Trigonal Rb3BiSbCl9 from first principles

This crystal was derived from Cs3BiSbBr9 (P3m1; itself made from Cs3Sb2Br9 by substitution) by replacing Br by Cl, then replacing Cs by Rb.

The geometry is from PBE (VASP, 450 eV cutoff) under symmetry constraints. Single-point runs followed with the hybrid HSE06@PBE (GPAW). Values from the machine-learned potential PET-MAD-S 1.6 follow a separate relaxation.

Computing times, on virtual CPUs of a shared server
Method | k-points | One run
PBE (VASP) | 4×4×3 | not given
HSE06@PBE (GPAW) | 2×2×2 | 2.3 min on 4 CPUs
PET-MAD-S 1.6 | n/a | under 1 s on 1 CPU
One run is the wall time to compute the 14-atom cell from scratch, at fixed geometry with those k-points, plus any analysis of its bands, orbitals and charges, which differs between methods.

A machine-learned potential finds that this structure, once disturbed, distorts and gains at least 17 meV per atom. Spin-orbit coupling is left out of the properties listed below, though the crystal holds Bi.

The crystal is trigonal (P3m1). Its primitive cell in POSCAR format:
Rb3BiSbCl9
1.0
6.6918 0 -3.8635
-6.6918 0 -3.8635
0 9.4433 0
Cl Sb Rb Bi
9 1 3 1
Direct
0.9935 0.4968 0.6652
0.1549 0.8451 0.3405
0.5032 0.0065 0.6652
0.833 0.6659 0.0023
0.1549 0.3098 0.3405
0.6902 0.8451 0.3405
0.5032 0.4968 0.6652
0.833 0.167 0.0023
0.3341 0.167 0.0023
0 0 0.1931
0 0 0.6596
0.6667 0.3333 0.3525
0.3333 0.6667 0.9493
0.6667 0.3333 0.8216

At 0 K, PET-MAD-S 1.6 finds it unstable, with imaginary vibration at the zone centre (down to 40i cm⁻¹).

Property | Method and value
Band gap (eV) | PBE gives 2.76, HSE06@PBE gives 3.49
Formation energy (eV/atom) | PBE gives −1.445, PET-MAD-S 1.6 gives −1.642
Volume per atom (Å³) | PBE gives 34.88, PET-MAD-S 1.6 gives 32.89
Harmonic-mean electron mass (m_e) | PBE gives 1.004

In PBE the gap is indirect; the valence edge is mainly Cl p; the conduction edge is mainly Bi p, Sb p and Cl p. mBJ in the program VASP has no result, as it failed a test of convergence.